Relaxed structures from a DFT study of interstitial As in HfS2 (P-3m1)

They can include metastable forms and reference structures, such as a clean host or a free molecule. Learned potentials proposed many of the starting structures, and made any amorphous part.

A periodic cell (AsHf36S72, charge -1), relaxed in r2SCAN+rVV10:
109
Lattice="10.8913 -6.2881 -5.8801 0 12.5762 -5.8801 10.8913 6.2881 5.8801" pbc="T T T"
As 13.112 7.917 -9.67
S 10.957 -2.101 -7.368
S 9.105 1.057 -7.361
S 12.714 1.086 -7.369
S 5.469 7.365 -7.354
S 18.11 10.443 -7.389
S 7.289 4.204 -7.337
S 10.909 4.246 -7.259
S 14.512 4.259 -7.265
S 9.134 7.321 -7.258
S 16.274 7.308 -7.266
S 10.946 10.423 -7.268
S 14.468 10.429 -7.266
S 7.284 10.472 -7.349
S 3.66 10.588 -7.326
S 12.695 7.309 -6.994
Hf 10.928 -0.023 -5.939
Hf 9.096 3.128 -5.907
Hf 12.717 3.123 -5.87
Hf 7.257 6.313 -5.908
Hf 9.06 9.449 -5.865
Hf 16.345 9.431 -5.884
Hf 5.425 9.488 -5.919
Hf 10.866 6.267 -5.697
Hf 14.539 6.268 -5.685
Hf 12.703 9.445 -5.686
Hf 3.558 12.701 -5.691
S 19.952 11.51 -4.555
S 10.626 -4.273 -4.504
S 9.094 -1.073 -4.535
S 12.765 -1.018 -4.497
S 7.266 2.079 -4.495
S 10.894 2.058 -4.47
S 14.567 2.07 -4.497
S 5.437 5.245 -4.501
S 3.61 8.4 -4.536
S 7.23 8.399 -4.468
S 18.19 8.384 -4.498
S 1.659 11.332 -4.497
S 5.48 11.563 -4.456
S 9.077 11.577 -4.496
S 16.357 11.552 -4.496
S 9.01 5.198 -4.41
S 16.416 5.201 -4.41
S 12.715 11.606 -4.417
S 12.71 5.153 -4.335
S 10.825 8.418 -4.34
S 14.588 8.417 -4.341
S 19.964 1.025 -1.567
S 3.619 4.239 -1.581
S 7.412 4.278 -1.639
S 10.872 16.771 -1.572
S 5.43 0.99 -1.53
S 9.122 1.023 -1.529
S 12.728 1.039 -1.489
S 16.317 1.034 -1.513
S 1.878 1.067 -1.46
S 10.971 4.22 -1.52
S 14.539 4.206 -1.495
S 18.136 4.212 -1.531
S 16.359 7.342 -1.484
S 5.467 7.393 -1.532
S 9.146 7.38 -1.514
S 12.75 7.354 -1.481
S 7.272 10.495 -1.484
S 10.915 10.477 -1.496
S 14.549 10.484 -1.486
S 9.056 13.603 -1.514
S 12.715 13.581 -1.539
Hf 5.559 3.202 -0.392
Hf 20.003 3.149 -0.167
Hf 12.739 15.743 -0.19
Hf 7.256 0.036 -0.089
Hf 10.905 0.004 -0.054
Hf 18.156 -0.009 -0.103
Hf 12.743 3.148 -0.066
Hf 16.371 3.141 -0.078
Hf 9.138 3.152 -0.132
Hf 3.673 6.289 -0.106
Hf 7.305 6.328 -0.121
Hf 10.927 6.301 -0.065
Hf 18.176 6.28 -0.06
Hf 9.107 9.454 -0.061
Hf 12.727 9.451 -0.051
Hf 10.909 12.599 -0.078
Hf 14.529 12.596 -0.068
Hf 9.087 15.715 -0.1
Hf 14.531 0.005 -0.042
Hf 1.89 3.135 0.021
Hf 14.552 6.288 -0.047
Hf 5.466 9.441 -0.047
Hf 16.352 9.434 -0.05
Hf 7.274 12.575 -0.04
S 5.53 5.264 1.249
S 18.143 2.08 1.316
S 7.346 2.159 1.251
S 9.102 5.246 1.32
S 10.889 14.667 1.316
S 10.916 2.116 1.35
S 14.543 2.109 1.374
S 4.195 2.326 1.36
S 12.735 5.244 1.377
S 16.366 5.23 1.371
S 7.298 8.384 1.357
S 10.919 8.394 1.376
S 14.538 8.388 1.381
S 9.102 11.534 1.376
S 12.716 11.55 1.367
Hf 10.891 6.279 5.764

A periodic cell (AsHf36S72, charge +1), relaxed in r2SCAN+rVV10:
109
Lattice="10.8913 -6.2881 -5.8801 0 12.5762 -5.8801 10.8913 6.2881 5.8801" pbc="T T T"
Hf 10.894 6.281 -11.551
As 10.891 6.29 -8.806
S 10.892 4.031 -7.392
S 8.907 7.43 -7.367
S 12.856 7.42 -7.384
S 10.887 -2.11 -7.311
S 9.06 1.036 -7.308
S 12.718 1.038 -7.309
S 7.253 4.191 -7.305
S 14.526 4.188 -7.311
S 5.43 7.333 -7.309
S 16.35 7.331 -7.309
S 3.624 10.483 -7.326
S 7.256 10.492 -7.31
S 10.887 10.486 -7.306
S 14.522 10.495 -7.311
S 18.16 10.488 -7.315
Hf 10.883 6.295 -6.076
Hf 10.889 0 -5.882
Hf 9.036 3.124 -5.856
Hf 12.743 3.127 -5.854
Hf 5.443 9.433 -5.882
Hf 16.335 9.432 -5.882
Hf 12.703 9.478 -5.852
Hf 7.218 6.27 -5.841
Hf 14.556 6.264 -5.85
Hf 9.07 9.477 -5.843
S 9.061 -1.036 -4.454
S 12.719 -1.035 -4.454
S 10.891 2.11 -4.451
S 9.13 5.272 -4.525
S 12.646 5.274 -4.526
S 10.89 8.32 -4.523
S 3.631 8.372 -4.453
S 18.146 8.37 -4.453
S 5.457 11.531 -4.453
S 16.319 11.532 -4.454
S 10.887 -4.028 -4.369
S 7.244 2.097 -4.445
S 14.535 2.099 -4.443
S 5.428 5.226 -4.434
S 16.345 5.224 -4.44
S 7.263 8.383 -4.436
S 14.509 8.377 -4.448
S 1.981 11.434 -4.394
S 19.812 11.444 -4.379
S 12.698 11.543 -4.442
S 9.08 11.55 -4.439
S 1.753 1.014 -1.352
S 20.027 1.013 -1.351
S 5.459 1.063 -1.449
S 9.074 1.058 -1.44
S 12.704 1.06 -1.442
S 16.325 1.063 -1.443
S 3.641 4.191 -1.437
S 7.26 4.197 -1.438
S 10.891 4.194 -1.437
S 14.521 4.193 -1.44
S 18.135 4.189 -1.439
S 5.454 7.335 -1.447
S 9.076 7.334 -1.439
S 12.704 7.332 -1.438
S 16.323 7.335 -1.441
S 7.266 10.475 -1.444
S 10.888 10.474 -1.435
S 14.51 10.477 -1.441
S 9.08 13.611 -1.44
S 12.698 13.603 -1.445
S 10.889 16.837 -1.355
Hf 3.669 0.018 -0.04
Hf 7.259 0.005 -0.003
Hf 10.89 0.028 -0.019
Hf 14.517 0.01 -0.002
Hf 18.114 0.023 -0.031
Hf 1.85 3.164 -0.026
Hf 5.469 3.154 0.017
Hf 9.077 3.155 -0.001
Hf 12.704 3.154 -0.002
Hf 16.31 3.157 0.02
Hf 19.927 3.161 -0.027
Hf 3.643 6.29 -0.002
Hf 7.267 6.292 -0.001
Hf 10.889 6.288 -0.001
Hf 14.511 6.284 0
Hf 18.135 6.286 -0.001
Hf 5.469 9.418 -0.022
Hf 9.075 9.423 0
Hf 12.701 9.422 0
Hf 16.308 9.422 -0.019
Hf 7.262 12.567 -0.001
Hf 10.889 12.55 0.017
Hf 14.518 12.571 0
Hf 9.075 15.677 -0.029
Hf 12.708 15.676 -0.039
S 3.634 2.098 1.424
S 7.267 2.099 1.438
S 10.891 2.103 1.433
S 14.513 2.1 1.441
S 18.143 2.101 1.43
S 5.455 5.24 1.439
S 9.074 5.245 1.436
S 12.702 5.242 1.438
S 16.325 5.24 1.444
S 7.259 8.383 1.438
S 10.887 8.383 1.436
S 14.517 8.379 1.436
S 9.075 11.518 1.439
S 12.704 11.519 1.438
S 10.891 14.666 1.424

A periodic cell (AsHf36S72, charge +3), relaxed in r2SCAN+rVV10:
109
Lattice="10.8913 -6.2881 -5.8801 0 12.5762 -5.8801 10.8913 6.2881 5.8801" pbc="T T T"
Hf 10.892 6.296 -9.142
S 9.074 1.058 -7.353
S 12.709 1.058 -7.353
S 7.257 4.193 -7.36
S 14.527 4.193 -7.36
S 10.892 4.298 -7.354
S 5.451 7.334 -7.353
S 9.165 7.29 -7.355
S 12.619 7.29 -7.355
S 16.332 7.334 -7.353
S 7.27 10.481 -7.351
S 10.892 10.486 -7.353
S 14.513 10.481 -7.35
S 10.892 -2.129 -7.276
S 3.6 10.5 -7.273
S 18.183 10.501 -7.273
Hf 10.891 0.022 -5.912
Hf 9.017 3.117 -5.912
Hf 12.766 3.117 -5.911
Hf 7.206 6.255 -5.911
Hf 14.578 6.254 -5.911
Hf 5.464 9.425 -5.911
Hf 16.319 9.425 -5.911
Hf 9.081 9.502 -5.906
Hf 12.702 9.501 -5.906
Hf 9.036 -3.082 -5.847
Hf 12.748 -3.083 -5.848
Hf 1.849 9.369 -5.841
Hf 19.935 9.369 -5.841
Hf 3.704 12.584 -5.845
Hf 18.08 12.584 -5.845
Hf 10.891 6.29 -5.636
S 9.067 -0.995 -4.462
S 12.716 -0.995 -4.462
S 7.247 2.105 -4.488
S 14.537 2.105 -4.488
S 10.892 2.15 -4.519
S 5.443 5.227 -4.488
S 16.34 5.227 -4.487
S 3.671 8.352 -4.459
S 7.305 8.36 -4.516
S 14.478 8.36 -4.516
S 18.112 8.352 -4.46
S 5.495 11.512 -4.459
S 9.089 11.542 -4.484
S 12.694 11.542 -4.484
S 16.289 11.512 -4.459
S 9.028 5.216 -4.438
S 12.755 5.216 -4.438
S 10.891 8.438 -4.433
S 10.892 -4.036 -4.309
S 1.948 11.459 -4.305
S 19.836 11.459 -4.306
S 9.071 1.067 -1.478
S 12.712 1.067 -1.478
S 10.892 4.201 -1.459
S 5.459 7.325 -1.478
S 9.081 7.337 -1.458
S 12.703 7.337 -1.458
S 16.325 7.325 -1.478
S 7.28 10.48 -1.478
S 14.503 10.48 -1.478
S 1.782 1.028 -1.413
S 20.002 1.028 -1.413
S 5.419 1.057 -1.438
S 16.365 1.057 -1.438
S 3.622 4.168 -1.438
S 7.25 4.189 -1.45
S 14.534 4.189 -1.45
S 18.162 4.167 -1.438
S 10.892 10.499 -1.448
S 9.096 13.651 -1.436
S 12.687 13.651 -1.437
S 10.892 16.81 -1.408
Hf 10.892 0.047 -0.059
Hf 5.483 9.414 -0.061
Hf 16.301 9.414 -0.061
Hf 7.276 0.021 -0.039
Hf 14.508 0.021 -0.039
Hf 5.471 3.161 0.019
Hf 9.083 3.164 -0.023
Hf 12.701 3.164 -0.022
Hf 16.313 3.161 0.019
Hf 3.654 6.295 -0.04
Hf 7.279 6.289 -0.021
Hf 10.892 6.291 -0.017
Hf 14.505 6.289 -0.021
Hf 18.13 6.294 -0.041
Hf 9.088 9.421 -0.021
Hf 12.696 9.421 -0.021
Hf 7.269 12.557 -0.041
Hf 10.892 12.551 0.022
Hf 14.514 12.558 -0.041
S 3.632 2.099 1.449
S 7.275 2.09 1.42
S 10.892 2.096 1.408
S 14.509 2.09 1.42
S 18.152 2.099 1.449
S 9.077 5.242 1.419
S 12.706 5.243 1.419
S 5.445 5.259 1.42
S 16.339 5.259 1.42
S 7.258 8.389 1.411
S 10.892 8.386 1.419
S 14.526 8.389 1.411
S 9.062 11.524 1.421
S 12.722 11.524 1.421
S 10.892 14.675 1.452
As 10.891 6.287 5.502

A periodic cell (AsHf18S36, charge -1), relaxed in r2SCAN+rVV10:
55
Lattice="10.8913 0 0 5.4457 9.4321 0 0 0 11.7602" pbc="T T T"
S 9.168 5.214 1.147
S 3.696 2.079 1.419
S 7.365 2.1 1.363
S 10.924 2.102 1.386
S 5.552 5.247 1.365
S 12.745 5.243 1.377
S 7.332 8.32 1.375
S 10.965 8.33 1.372
S 14.58 8.37 1.423
As 8.385 5.398 3.826
S 9.037 1.102 4.444
S 6.809 3.909 4.47
S 11.127 4.281 4.475
S 5.389 7.389 4.484
S 12.716 7.412 4.533
S 9.288 7.628 4.481
S 1.818 1.11 4.571
S 5.366 1.109 4.638
S 3.592 4.201 4.637
Hf 8.993 3.354 5.681
Hf 10.851 0.076 5.923
Hf 7.181 6.307 5.894
Hf 7.246 0.1 5.955
Hf 14.489 6.33 5.961
Hf 10.878 6.361 5.962
Hf 3.59 0.047 6.073
Hf 12.64 3.183 6.064
Hf 5.339 3.154 6.217
S 10.738 2.178 7.305
S 9.023 5.273 7.337
S 7.333 2.171 7.384
S 12.678 5.324 7.436
S 7.175 8.392 7.368
S 10.903 8.422 7.44
S 14.501 8.454 7.378
S 5.414 5.342 7.455
S 3.541 2.107 7.553
S 7.283 4.144 10.225
S 11.025 4.146 10.22
S 9.152 7.379 10.225
S 1.875 1.025 10.324
S 5.515 1.032 10.308
S 9.149 0.982 10.263
S 3.694 4.182 10.317
S 12.819 7.343 10.258
S 5.472 7.353 10.27
Hf 9.161 3.117 11.591
Hf 7.324 6.28 11.578
Hf 10.983 6.281 11.601
Hf 1.878 3.126 11.742
Hf 5.511 3.126 11.733
Hf 3.695 6.275 11.742
Hf 9.146 9.419 11.739
Hf 12.774 9.419 11.736
Hf 5.503 9.419 11.758

A periodic cell (AsHf36S72, charge -1), relaxed in r2SCAN+rVV10:
109
Lattice="10.8913 -6.2881 -5.8801 0 12.5762 -5.8801 10.8913 6.2881 5.8801" pbc="T T T"
Hf 10.87 6.324 -11.652
S 17.678 10.134 -7.266
S 7.219 10.494 -7.252
S 10.883 -2.049 -7.183
S 9.05 1.057 -7.23
S 12.663 1.074 -7.233
S 7.227 4.218 -7.25
S 10.857 4.213 -7.237
S 14.473 4.222 -7.215
S 5.398 7.373 -7.237
S 9.036 7.353 -7.245
S 12.671 7.357 -7.189
S 3.612 10.517 -7.197
S 10.854 10.485 -7.232
S 16.222 7.329 -7.132
S 14.438 10.465 -7.137
Hf 12.686 -3.118 -5.768
Hf 7.231 0.013 -5.805
Hf 10.86 0.009 -5.779
Hf 14.497 0.03 -5.824
Hf 5.408 3.174 -5.823
Hf 9.041 3.16 -5.817
Hf 12.671 3.155 -5.797
Hf 16.313 3.176 -5.815
Hf 3.584 6.327 -5.803
Hf 7.214 6.317 -5.82
Hf 10.845 6.307 -5.8
Hf 18.108 6.354 -5.789
Hf 5.395 9.465 -5.797
Hf 9.023 9.454 -5.813
Hf 12.635 9.454 -5.752
Hf 3.602 12.602 -5.786
Hf 7.227 12.599 -5.843
Hf 10.857 12.597 -5.828
Hf 14.472 12.578 -5.769
Hf 18.087 12.567 -5.844
Hf 9.041 -3.126 -5.703
Hf 14.469 6.285 -5.733
Hf 1.764 9.454 -5.691
Hf 16.211 9.414 -5.521
S 12.71 -1.005 -4.353
S 7.218 2.121 -4.387
S 10.849 2.129 -4.369
S 14.506 2.11 -4.379
S 5.405 5.26 -4.385
S 9.019 5.255 -4.385
S 7.228 8.402 -4.379
S 10.803 8.394 -4.356
S 18.188 8.422 -4.361
S 19.905 11.526 -4.399
S 5.445 11.572 -4.367
S 9.035 11.567 -4.397
S 10.888 -4.169 -4.305
S 9.04 -0.987 -4.331
S 12.625 5.229 -4.345
S 16.32 5.231 -4.342
S 3.64 8.393 -4.336
S 1.798 11.586 -4.315
S 12.626 11.572 -4.339
S 16.277 11.59 -4.288
S 14.362 8.344 -4.24
S 9.052 0.997 -1.459
S 7.179 4.187 -1.527
S 10.942 4.182 -1.531
S 9.058 7.447 -1.533
S 12.752 7.41 -1.465
S 12.688 1.037 -1.377
S 5.402 1.056 -1.385
S 16.259 1.061 -1.357
S 20.155 1.294 -1.374
S 3.57 4.224 -1.373
S 14.527 4.213 -1.392
S 5.353 7.408 -1.449
S 16.328 7.365 -1.375
S 7.201 10.543 -1.378
S 10.871 10.549 -1.405
S 14.495 10.53 -1.374
S 9.014 13.656 -1.416
S 11.109 16.832 -1.384
S 1.813 1.094 -1.329
S 18.145 4.204 -1.331
S 12.682 13.687 -1.339
Hf 9.066 3.153 -0.174
Hf 7.234 6.336 -0.184
Hf 10.898 6.335 -0.173
Hf 8.981 15.906 -0.189
Hf 5.417 3.171 0.01
Hf 12.691 3.162 0.006
Hf 14.501 6.311 0.036
Hf 9.048 9.49 -0.007
Hf 12.663 9.482 0.033
Hf 10.834 12.659 0.047
Hf 16.314 3.15 0.078
S 9.084 5.271 1.129
S 7.289 2.166 1.392
S 10.816 2.167 1.399
S 5.5 5.294 1.397
S 12.629 5.29 1.39
S 7.264 8.347 1.401
S 10.852 8.364 1.388
S 10.761 14.745 1.44
S 3.653 2.147 1.513
S 14.46 2.145 1.5
S 18.104 2.096 1.513
S 16.286 5.266 1.496
S 14.472 8.409 1.468
S 9.051 11.542 1.475
S 12.648 11.555 1.482
As 8.325 5.337 3.818

A periodic cell (AsHf36S72, charge -1), relaxed in r2SCAN+rVV10:
109
Lattice="10.8913 -6.2881 -5.8801 0 12.5762 -5.8801 10.8913 6.2881 5.8801" pbc="T T T"
Hf 10.911 6.272 -11.542
S 12.697 1.043 -7.358
S 7.346 4.232 -7.371
S 14.508 4.221 -7.375
S 5.522 7.393 -7.361
S 9.105 1.048 -7.333
S 10.914 4.215 -7.341
S 9.123 7.365 -7.328
S 12.731 7.356 -7.328
S 16.361 7.363 -7.335
S 3.65 10.509 -7.318
S 7.289 10.49 -7.334
S 10.919 10.494 -7.33
S 14.551 10.503 -7.309
S 10.85 -2.138 -7.235
S 18.178 10.54 -7.236
Hf 10.91 0.011 -5.887
Hf 12.737 3.146 -5.923
Hf 9.112 3.158 -5.912
Hf 7.301 6.311 -5.911
Hf 10.923 6.299 -5.894
Hf 14.549 6.294 -5.906
Hf 1.838 9.449 -5.895
Hf 12.727 9.449 -5.897
Hf 16.359 9.432 -5.879
Hf 5.483 9.459 -5.898
Hf 9.103 9.457 -5.894
Hf 12.721 -3.138 -5.843
Hf 19.986 9.426 -5.844
Hf 9.075 -3.128 -5.665
Hf 18.134 12.563 -5.679
S 12.735 -1.016 -4.457
S 7.287 2.119 -4.499
S 10.913 2.116 -4.472
S 14.517 2.101 -4.52
S 12.739 5.24 -4.478
S 16.361 5.227 -4.508
S 5.474 5.253 -4.53
S 9.105 5.255 -4.47
S 3.667 8.392 -4.488
S 7.295 8.398 -4.464
S 10.916 8.398 -4.463
S 14.533 8.382 -4.461
S 5.479 11.541 -4.468
S 12.708 11.544 -4.464
S 9.095 11.559 -4.479
S 9.088 -0.967 -4.392
S 18.161 8.36 -4.448
S 1.902 11.497 -4.38
S 16.282 11.5 -4.385
S 10.957 -4.154 -4.313
S 19.974 11.452 -4.308
S 10.895 10.535 -1.553
S 14.678 10.576 -1.611
S 5.438 1.043 -1.476
S 9.092 1.017 -1.496
S 3.602 4.174 -1.459
S 7.242 4.21 -1.519
S 5.455 7.316 -1.522
S 12.685 7.292 -1.489
S 16.387 7.321 -1.503
S 7.312 10.494 -1.475
S 9.091 13.677 -1.465
S 12.739 13.693 -1.506
S 1.763 1.03 -1.351
S 16.398 1.045 -1.353
S 12.735 1.084 -1.443
S 18.214 4.147 -1.369
S 14.548 4.193 -1.437
S 10.916 4.316 -1.402
S 9.139 7.361 -1.437
S 10.89 16.842 -1.36
S 19.968 1.023 -1.097
Hf 12.829 9.499 -0.338
Hf 5.463 3.148 -0.051
Hf 9.107 3.176 -0.143
Hf 3.643 6.298 -0.058
Hf 7.276 6.296 -0.055
Hf 14.52 6.336 -0.061
Hf 5.473 9.444 -0.131
Hf 16.404 9.451 -0.109
Hf 10.943 12.594 -0.079
Hf 14.574 12.625 -0.096
Hf 3.654 0.021 -0.001
Hf 7.282 0.034 -0.039
Hf 10.91 0.03 -0.031
Hf 14.524 0.033 0.001
Hf 12.686 3.211 -0.01
Hf 16.332 3.171 0.041
Hf 18.168 6.298 -0.025
Hf 9.143 9.457 0.002
Hf 7.296 12.572 -0.04
Hf 10.808 6.432 0.236
S 14.618 8.454 1.287
S 12.795 11.563 1.279
S 3.671 2.108 1.431
S 7.27 2.099 1.362
S 10.877 2.12 1.381
S 14.502 2.123 1.435
S 8.946 5.056 1.432
S 5.438 5.232 1.373
S 16.341 5.295 1.412
S 6.994 8.322 1.422
S 11.467 8.594 1.407
S 9.134 11.579 1.391
S 10.939 14.653 1.415
S 12.746 5.281 1.452
S 18.095 2.135 1.564
As 9.414 8.019 2.11

A periodic cell (AsHf18S36, charge -1), relaxed in r2SCAN+rVV10:
55
Lattice="10.8913 0 0 5.4457 9.4321 0 0 0 11.7602" pbc="T T T"
Hf 3.634 0.184 0.222
S 7.358 2.145 1.218
S 5.542 5.274 1.24
S 10.631 2.072 1.312
S 9.095 5.233 1.262
S 14.547 8.389 1.333
S 12.764 5.274 1.371
S 7.188 8.273 1.36
S 11.005 8.341 1.414
As 4.554 2.147 1.803
S 2.381 1.795 1.882
S 7.231 4.139 4.449
S 12.701 7.299 4.438
S 5.411 0.989 4.54
S 9.075 0.981 4.469
S 3.607 4.126 4.497
S 10.905 4.127 4.459
S 5.427 7.314 4.46
S 9.06 7.324 4.468
S 1.792 0.973 4.632
Hf 5.432 3.095 5.941
Hf 9.061 3.098 5.863
Hf 3.618 6.241 5.87
Hf 7.242 6.243 5.867
Hf 10.888 6.246 5.862
Hf 12.7 9.379 5.9
Hf 1.799 3.092 5.972
Hf 5.411 9.371 5.971
Hf 9.067 9.366 6.002
S 7.267 2.047 7.325
S 5.428 5.214 7.319
S 9.068 5.197 7.285
S 12.69 5.225 7.326
S 10.906 8.301 7.349
S 14.483 8.311 7.348
S 3.634 2.067 7.389
S 10.84 2.066 7.359
S 7.234 8.289 7.373
S 7.339 4.267 10.066
S 5.436 0.987 10.228
S 9.107 1.009 10.156
S 3.608 4.197 10.233
S 10.983 4.226 10.22
S 12.749 7.336 10.232
S 5.451 7.364 10.189
S 1.916 1.081 10.32
S 9.153 7.489 10.317
Hf 5.564 3.191 11.413
Hf 9.141 3.185 11.493
Hf 7.277 0.016 11.646
Hf 7.309 6.337 11.574
Hf 0.009 0.009 11.652
Hf 1.839 3.179 11.744
Hf 3.67 6.292 11.688
Hf 10.893 6.363 11.664

A periodic cell (AsHf36S72, charge -1), relaxed in r2SCAN+rVV10:
109
Lattice="10.8913 -6.2881 -5.8801 0 12.5762 -5.8801 10.8913 6.2881 5.8801" pbc="T T T"
S 13.31 8.168 -9.872
S 10.878 -2.048 -7.401
S 9.079 1.092 -7.364
S 12.711 1.099 -7.365
S 5.463 7.364 -7.369
S 7.286 10.495 -7.381
S 7.274 4.226 -7.347
S 10.902 4.251 -7.294
S 14.521 4.271 -7.278
S 9.118 7.347 -7.302
S 10.941 10.455 -7.317
S 14.513 10.457 -7.259
S 18.106 10.461 -7.343
S 3.641 10.627 -7.297
S 16.306 7.336 -7.185
S 12.717 7.325 -7.114
Hf 5.412 9.518 -5.963
Hf 12.656 -3.106 -5.919
Hf 10.89 0.03 -5.939
Hf 9.075 3.174 -5.913
Hf 12.711 3.154 -5.893
Hf 7.251 6.344 -5.917
Hf 18.177 6.31 -5.856
Hf 9.068 9.463 -5.899
Hf 10.877 6.301 -5.782
Hf 12.702 9.451 -5.776
Hf 16.347 9.452 -5.804
Hf 14.526 6.288 -5.714
Hf 3.617 12.785 -5.635
S 10.621 -4.196 -4.548
S 9.064 -1.042 -4.545
S 12.722 -0.991 -4.516
S 7.254 2.115 -4.495
S 10.884 2.101 -4.482
S 14.547 2.099 -4.492
S 5.437 5.278 -4.494
S 3.627 8.431 -4.524
S 7.25 8.418 -4.497
S 1.71 11.46 -4.479
S 5.549 11.515 -4.468
S 9.084 11.583 -4.514
S 16.352 11.593 -4.459
S 19.946 11.554 -4.524
S 9.033 5.241 -4.44
S 12.688 5.195 -4.37
S 16.39 5.208 -4.402
S 10.845 8.428 -4.395
S 18.205 8.414 -4.436
S 12.695 11.598 -4.445
S 14.54 8.431 -4.347
S 9.123 1.043 -1.556
S 19.935 1.04 -1.565
S 7.395 4.287 -1.635
S 5.409 1.012 -1.52
S 12.733 1.061 -1.489
S 16.307 1.057 -1.5
S 3.594 4.206 -1.502
S 14.519 4.237 -1.496
S 18.086 4.249 -1.535
S 10.97 4.25 -1.536
S 5.446 7.403 -1.527
S 9.129 7.408 -1.518
S 12.734 7.386 -1.486
S 16.337 7.382 -1.483
S 7.269 10.534 -1.456
S 10.908 10.518 -1.483
S 14.534 10.519 -1.483
S 9.056 13.635 -1.47
S 12.712 13.641 -1.506
S 10.87 16.799 -1.524
S 1.87 1.091 -1.43
Hf 5.56 3.206 -0.357
Hf 9.145 3.18 -0.17
Hf 19.942 3.174 -0.178
Hf 7.272 0.039 -0.106
Hf 10.901 0.016 -0.075
Hf 18.14 0.02 -0.087
Hf 12.73 3.172 -0.065
Hf 16.336 3.168 -0.075
Hf 3.665 6.315 -0.071
Hf 7.284 6.335 -0.124
Hf 10.913 6.331 -0.069
Hf 18.147 6.317 -0.06
Hf 9.097 9.466 -0.055
Hf 10.909 12.625 -0.054
Hf 14.532 12.632 -0.063
Hf 9.088 15.747 -0.056
Hf 12.734 15.789 -0.118
Hf 14.52 0.017 -0.027
Hf 14.53 6.322 -0.047
Hf 5.463 9.458 -0.039
Hf 12.721 9.479 -0.048
Hf 16.342 9.474 -0.048
S 10.898 2.131 1.335
S 18.123 2.123 1.323
S 7.379 2.16 1.251
S 5.515 5.302 1.27
S 9.095 5.259 1.308
S 14.521 2.132 1.382
S 12.716 5.272 1.373
S 16.342 5.262 1.371
S 7.292 8.397 1.36
S 10.912 8.412 1.379
S 14.53 8.419 1.385
S 9.12 11.544 1.407
S 12.722 11.572 1.379
S 10.901 14.701 1.356
As 4.595 2.155 1.832
Hf 10.866 6.32 5.793

A periodic cell (AsHf18S36, charge +1), relaxed in r2SCAN+rVV10:
55
Lattice="10.8913 0 0 5.4457 9.4321 0 0 0 11.7602" pbc="T T T"
S 5.482 5.223 1.293
S 12.749 5.245 1.347
S 14.552 8.347 1.345
S 3.662 2.102 1.389
S 7.281 2.086 1.387
S 10.92 2.08 1.388
S 9.095 5.239 1.385
S 7.285 8.364 1.383
S 10.922 8.369 1.397
As 3.764 6.26 3.353
S 9.062 1.022 4.438
S 3.634 4.113 4.441
S 5.584 7.372 4.428
S 1.799 1.071 4.468
S 5.448 1.087 4.478
S 7.23 4.217 4.463
S 10.896 4.223 4.454
S 9.058 7.339 4.493
S 12.539 7.404 4.48
Hf 9.072 3.149 5.816
Hf 3.621 0.01 5.875
Hf 7.228 0.03 5.933
Hf 10.881 0.046 5.91
Hf 12.653 3.147 5.929
Hf 5.494 3.137 5.974
Hf 7.302 6.276 5.974
Hf 10.865 6.3 5.966
Hf 14.469 6.311 5.979
S 3.609 2.126 7.322
S 10.849 2.116 7.325
S 9.063 5.189 7.348
S 7.242 8.4 7.328
S 14.506 8.411 7.339
S 7.283 2.116 7.35
S 12.69 5.243 7.385
S 5.415 5.255 7.351
S 10.861 8.411 7.367
S 3.652 4.145 10.234
S 5.496 7.348 10.227
S 12.704 7.346 10.241
S 1.853 1.036 10.28
S 5.469 1.023 10.269
S 9.105 1.034 10.284
S 7.307 4.174 10.26
S 10.917 4.186 10.285
S 9.114 7.347 10.271
Hf 3.665 6.282 11.522
Hf 0.046 0.009 11.698
Hf 7.267 0.005 11.709
Hf 1.839 3.123 11.706
Hf 5.484 3.112 11.681
Hf 9.101 3.136 11.712
Hf 7.311 6.279 11.673
Hf 10.902 6.279 11.702
Hf 9.105 9.425 11.747
